Relaxed structures: RuCoPbO6

A uniaxial stress strained RuCoPbO6 along [0001]. Positive strain is tensile. The atoms and the rest of the lattice relaxed, so that the only stress is the imposed one.

RuCoPbO6 (P312), spin-polarized, relaxed in PBEsol (VASP):
{"group": "P312", "cell": {"a": 5.046, "c": 4.914}, "sites": [["Co", "1d", "1/3", "2/3", 0.5], ["O", "6l", 0.0078, 0.3883, 0.2908], ["Pb", "1a", 0, 0, 0], ["Ru", "1f", "2/3", "1/3", 0.5]]}

RuCoPbO6 (P312), -0.75% uniaxial strain along [0001], spin-polarized, relaxed in r2SCAN (VASP):
{"group": "P312", "cell": {"a": 5.049, "c": 4.862}, "sites": [["Co", "1d", "1/3", "2/3", 0.5], ["O", "6l", 0.007, 0.3852, 0.2861], ["Pb", "1a", 0, 0, 0], ["Ru", "1f", "2/3", "1/3", 0.5]]}

RuCoPbO6 (P312), -0.75% uniaxial strain along [0001], spin-polarized, relaxed in PBEsol (VASP):
{"group": "P312", "cell": {"a": 5.052, "c": 4.877}, "sites": [["Co", "1d", "1/3", "2/3", 0.5], ["O", "6l", 0.0078, 0.3883, 0.2896], ["Pb", "1a", 0, 0, 0], ["Ru", "1f", "2/3", "1/3", 0.5]]}

RuCoPbO6 (P312), -1.5% uniaxial strain along [0001], spin-polarized, relaxed in r2SCAN (VASP):
{"group": "P312", "cell": {"a": 5.053, "c": 4.825}, "sites": [["Co", "1d", "1/3", "2/3", 0.5], ["O", "6l", 0.0071, 0.3847, 0.2848], ["Pb", "1a", 0, 0, 0], ["Ru", "1f", "2/3", "1/3", 0.5]]}

RuCoPbO6 (P312), -1.5% uniaxial strain along [0001], spin-polarized, relaxed in PBEsol (VASP):
{"group": "P312", "cell": {"a": 5.058, "c": 4.84}, "sites": [["Co", "1d", "1/3", "2/3", 0.5], ["O", "6l", 0.0079, 0.3882, 0.2884], ["Pb", "1a", 0, 0, 0], ["Ru", "1f", "2/3", "1/3", 0.5]]}

RuCoPbO6 (P312), -2.25% uniaxial strain along [0001], spin-polarized, relaxed in r2SCAN (VASP):
{"group": "P312", "cell": {"a": 5.057, "c": 4.788}, "sites": [["Co", "1d", "1/3", "2/3", 0.5], ["O", "6l", 0.0071, 0.3842, 0.2835], ["Pb", "1a", 0, 0, 0], ["Ru", "1f", "2/3", "1/3", 0.5]]}

RuCoPbO6 (P312), -2.25% uniaxial strain along [0001], spin-polarized, relaxed in PBEsol (VASP):
{"group": "P312", "cell": {"a": 5.064, "c": 4.803}, "sites": [["Co", "1d", "1/3", "2/3", 0.5], ["O", "6l", 0.0079, 0.3881, 0.2872], ["Pb", "1a", 0, 0, 0], ["Ru", "1f", "2/3", "1/3", 0.5]]}

RuCoPbO6 (P312), -2.25% uniaxial strain along [0001], other dimensions held, spin-polarized, relaxed in r2SCAN (VASP):
{"group": "P312", "cell": {"a": 5.046, "c": 4.788}, "sites": [["Co", "1d", "1/3", "2/3", 0.5], ["O", "6l", 0.0072, 0.3838, 0.283], ["Pb", "1a", 0, 0, 0], ["Ru", "1f", "2/3", "1/3", 0.5]]}

RuCoPbO6 (P312), -2.25% uniaxial strain along [0001], other dimensions held, spin-polarized, relaxed in PBEsol (VASP):
{"group": "P312", "cell": {"a": 5.046, "c": 4.803}, "sites": [["Co", "1d", "1/3", "2/3", 0.5], ["O", "6l", 0.0081, 0.3877, 0.2866], ["Pb", "1a", 0, 0, 0], ["Ru", "1f", "2/3", "1/3", 0.5]]}
